Computed properties of ScCu4Au (F-43m)

This crystal was built from ScNi4Au (F-43m) by replacing Ni by Cu.

The geometry is from r2SCAN (our DFT code, 500 eV cutoff) under symmetry constraints. Values from the hybrid HSE06 (our DFT code), PBEsol (our DFT code) and the machine-learned potential SevenNet-0 follow a separate relaxation.

Computing times, on virtual CPUs of a shared AMD EPYC server
Method | k-points | One run
r2SCAN (our DFT code) | 9×9×9 | 31 s on 1 CPU
PBEsol (our DFT code) | 9×9×9 | 24 s on 1 CPU
r2SCAN (our DFT code, second run) | 9×9×9 | 22 s on 1 CPU
TASK (VASP) | 9×9×9 | not given
HSE06 (our DFT code) | 7×7×7 | 46 s on 4 CPUs
SevenNet-0 | n/a | under 1 s on 1 CPU
One run is the wall time to compute the 6-atom cell from scratch, at fixed geometry with those k-points, plus any analysis of its bands, orbitals and charges, which differs between methods.

HSE06 tends to make a metal's bands too wide and its moments too large, so a GGA is often nearer to measurement. The density of states is a broadened average over interpolated bands, and can be 20% or more from the value at the Fermi level itself.

Property | r2SCAN | HSE06 | PBEsol | SevenNet-0
Formation energy (eV/atom) | −0.334 | −0.319 | −0.334 | −0.321
Volume per atom (Å³) | 13.74 | 14.14 | 13.50 | 14.16
Bulk modulus (GPa) | n/a | 125 | 150 | 128
Density of states at E_F (states/eV per atom) | 0.57 | 0.42 | 0.59 | n/a
Shear modulus (GPa) | n/a | n/a | 54 | 35
Debye temperature from elasticity (K) | n/a | n/a | 323 | 264
Highest phonon at Γ (cm⁻¹) | 324 | 307 | 334 | 314

It has no band gap in r2SCAN, and the states at the Fermi level are mainly Sc d, Cu d and Cu s. It has none in HSE06 either.

At 0 K, r2SCAN finds no imaginary vibration at the zone centre.

The crystal is cubic (F-43m). Its primitive cell in POSCAR format:
ScCu4Au
1.0
0 0 -4.8846
0 4.2302 -2.4423
3.9883 1.4101 -2.4423
Sc Cu Au
1 4 1
Direct
0 0 0
0.3753 0.8741 0.3753
0.3753 0.3753 0.8741
0.3753 0.3753 0.3753
0.8741 0.3753 0.3753
0.75 0.75 0.75